Relaxed structures: WPdGe

In WPdGe, a fraction x of the Ge atoms was replaced by Si. Every composition used one cell of 9 atoms with 3 of these sites, and the atoms and the lattice relaxed.

WPdGe (P-62m), relaxed in PBEsol (GPAW):
{"group": "P-62m", "cell": {"a": 6.261, "c": 3.952}, "sites": [["Ge", "1a", 0, 0, 0], ["Ge", "2d", "1/3", "2/3", 0.5], ["Pd", "3g", 0, 0.2543, 0.5], ["W", "3f", 0, 0.582, 0]]}
